Crystal record: NaFe4As12 (Im-3)

The starting structure is that of KFe4Sb12 (Im-3), with K replaced by Na, and Sb replaced by As.

VASP relaxed the atoms and the lattice in PBE, with PBE PAW potentials (Na_pv, Fe_pv, As), a 520 eV cutoff, Gaussian smearing of 0.1 eV and 5×5×5 k-points along the computed cell's own vectors. The spins are collinear and spin–orbit coupling is left out, so no moment has an orbital part. An atom's moment is the part within a sphere round it, so the atoms' moments needn't add up to the cell's. In a test, such moments on V to Ni lay typically 0.2 to 0.4 μB from measured ordered moments. In a test, a search of spin orders like the one below ended with antiparallel spins for three in four known antiferromagnets, and with parallel ones for seven in eight ferromagnets.

Computing times, on virtual CPUs of a shared server
Method | k-points | Work | Runs | Total CPU time
PBE (VASP) | 5×5×5 | 1 cell of 17 atoms, relaxed | 4 | 5 h
A total includes any relaxation, mostly from another method's geometry, and further runs for band edges, spin states, other properties or references, whose cells and meshes can differ.

The PBE formation energy is against the pure elements, each relaxed by the same method, and has no fitted corrections. In a test on known compounds, such values lay typically 0.05 eV per atom from measured enthalpies, and over 0.18 in one case of ten. It doesn't show whether the crystal is stable against other compounds.

The crystal is cubic (Im-3). Its 17-atom cell in fractional coordinates:
a, b, c = 7.238, 7.238, 7.238 Å; α, β, γ = 109.47°, 109.47°, 109.47°
Na 0 0 0
Fe 0.5 0.5 0.5
Fe 0.5 0 0
Fe 0 0.5 0
Fe 0 0 0.5
As 0.8464 0.6571 0.5035
As 0.1536 0.3429 0.4965
As 0.1536 0.6571 0.8107
As 0.8464 0.3429 0.1893
As 0.6571 0.5035 0.8464
As 0.3429 0.4965 0.1536
As 0.6571 0.8107 0.1536
As 0.3429 0.1893 0.8464
As 0.5035 0.8464 0.6571
As 0.4965 0.1536 0.3429
As 0.1893 0.8464 0.3429
As 0.8107 0.1536 0.6571

Spin moments in μB, in the same order of atoms:
PBE: −0.01 0.72 0.72 0.72 0.72 0.00 0.00 0.00 0.00 0.00 0.00 0.00 0.00 0.00 0.00 0.00 0.00

Net spin moment of the 17-atom cell: PBE gives 2.84 μB
Formation energy: PBE gives −0.216 eV/atom
Volume: PBE gives 17.17 Å³ per atom

In PBE the state given has parallel spins, and no gap or one of under 0.1 eV. Its spins started with sizes of 3 μB on Fe. The crystal was first relaxed from a start with parallel spins, and two other patterns of signs were then tried at that geometry. The first state is the one given. The nearest other had antiparallel spins that cancel, and lay 26 meV per atom of Fe above it. An order that wasn't tried may lie lower. The relaxation kept the symmetry of the atoms and their starting spins. Any distortions of under 0.02 Å were then averaged out.